Relaxed structures: PbSnSe2

In PbSnSe2, every Pb atom was replaced by Sr, Cd or Hg. Each began in the structure of PbSnSe2, and the atoms and the lattice relaxed within its symmetry.

HgSnSe2 (R-3m), unstable to distortion according to a learned potential, relaxed in PBE (VASP):
{"group": "R-3m", "cell": {"a": 4.198, "c": 20.371}, "sites": [["Hg", "3a", 0, 0, 0], ["Se", "6c", 0, 0, 0.2495], ["Sn", "3b", 0, 0, 0.5]]}

HgSnSe2 (R-3m), unstable to distortion according to a learned potential, relaxed in LDA (CP2K):
{"group": "R-3m", "cell": {"a": 4.079, "c": 19.745}, "sites": [["Hg", "3a", 0, 0, 0], ["Se", "6c", 0, 0, 0.2506], ["Sn", "3b", 0, 0, 0.5]]}

CdSnSe2 (R-3m), held on the lattice of PbSnSe2, relaxed in PBE (VASP):
{"group": "R-3m", "cell": {"a": 4.341, "c": 21.281}, "sites": [["Cd", "3a", 0, 0, 0], ["Se", "6c", 0, 0, 0.2553], ["Sn", "3b", 0, 0, 0.5]]}
